Triclinic RbK3Sn2I12 from first principles

This crystal was modelled from K2SnCl6 (Fm-3m) by replacing Cl by I, then relaxing it anew from a structure of space group P21/c, then replacing 25% of the K by Rb in an ordered pattern.

How was it computed?
We optimised the atoms and lattice with plane-wave r2SCAN in VASP. We then ran the hybrid HSE06@PBE (GPAW) on the result.

Computing times, on virtual CPUs of a shared Intel Xeon server
Method | k-points | One run
r2SCAN (VASP) | 3×3×2 | not given
r2SCAN (GPAW) | 3×3×2 | 45 min on 8 CPUs
rSCAN (GPAW) | 3×3×2 | 61 min on 8 CPUs
HSE06@PBE (GPAW) | 2×2×1 | 2.7 min on 6 CPUs
One run is the wall time to compute the 18-atom cell from scratch, at fixed geometry with those k-points, plus any analysis of its bands, orbitals and charges, which differs between methods.

Spin-orbit coupling is left out of the properties listed below, though the crystal holds I. The formation energy's elemental references include the I2 molecule.

What does the calculation predict?
Band gap (eV): r2SCAN gives 1.12, HSE06@PBE gives 1.56
Formation energy (eV/atom): r2SCAN gives −1.156
Volume per atom (Å³): r2SCAN gives 43.20
Harmonic-mean electron mass (m_e): r2SCAN gives 0.668

In r2SCAN the gap is nearly direct in this ordered cell; the valence edge is mainly I p; the conduction edge is mainly I p and Sn s. Local-orbital PBEsol+D3(BJ) in the program SIESTA disagrees on the volume per atom, giving 37.07 Å³.

What is known of its stability?
At 0 K, the machine-learned potential MACE-MPA-0 finds no imaginary vibration in a supercell of 72 atoms.

Where are the atoms?
The crystal is triclinic (P1). Its primitive cell in POSCAR format:
RbK3Sn2I12
1.0
8.0815 -0.0052 0.012
-0.0054 8.3692 -0.0162
-8.0003 -0.017 11.486
I Rb K Sn
12 1 3 2
Direct
0.7734 0.7115 0.9697
0.6654 0.1899 0.9582
0.7722 0.7893 0.4645
0.2222 0.2106 0.5315
0.6651 0.3083 0.4558
0.3272 0.698 0.5368
0.8394 0.9958 0.7578
0.3353 0.805 0.0464
0.164 0.9967 0.2466
0.2278 0.2876 0.0365
0.1732 0.507 0.7436
0.8337 0.4937 0.2531
0.7264 0.4274 0.7485
0.2745 0.5788 0.2525
0.724 0.0771 0.2482
0.2764 0.9237 0.7504
0.9986 0.5011 0.4975
0.0014 0.9985 0.0024